Relaxed structures: TaCo2Al

In TaCo2Al, one Co atom in 16 was replaced by Ge or Sn. All runs used one cell of 32 atoms, in which the atoms and the lattice relaxed.

Ge substituting for Co in TaCo2Al (Fm-3m), 1 in 16, spin-polarized, relaxed in PBEsol:
{"group": "F-43m", "cell": {"a": 11.832}, "sites": [["Al", "16e", 0.1242, 0.1242, 0.3758], ["Al", "16e", 0.1292, 0.1292, 0.8708], ["Co", "4b", 0, 0, 0.5], ["Co", "4c", 0.25, 0.25, 0.25], ["Co", "4d", 0.25, 0.25, 0.75], ["Co", "24f", 0, 0, 0.2493], ["Co", "24g", 0.001, 0.25, 0.75], ["Ge", "4a", 0, 0, 0], ["Ta", "16e", 0.1241, 0.1241, 0.6241], ["Ta", "16e", 0.1276, 0.1276, 0.1276]]}

Sn substituting for Co in TaCo2Al (Fm-3m), 1 in 16, spin-polarized, relaxed in PBEsol:
{"group": "F-43m", "cell": {"a": 11.896}, "sites": [["Al", "16e", 0.1231, 0.1231, 0.3769], ["Al", "16e", 0.1318, 0.1318, 0.8682], ["Co", "4b", 0, 0, 0.5], ["Co", "4c", 0.25, 0.25, 0.25], ["Co", "4d", 0.25, 0.25, 0.75], ["Co", "24f", 0, 0, 0.2476], ["Co", "24g", 0.0023, 0.25, 0.75], ["Sn", "4a", 0, 0, 0], ["Ta", "16e", 0.124, 0.124, 0.624], ["Ta", "16e", 0.132, 0.132, 0.132]]}
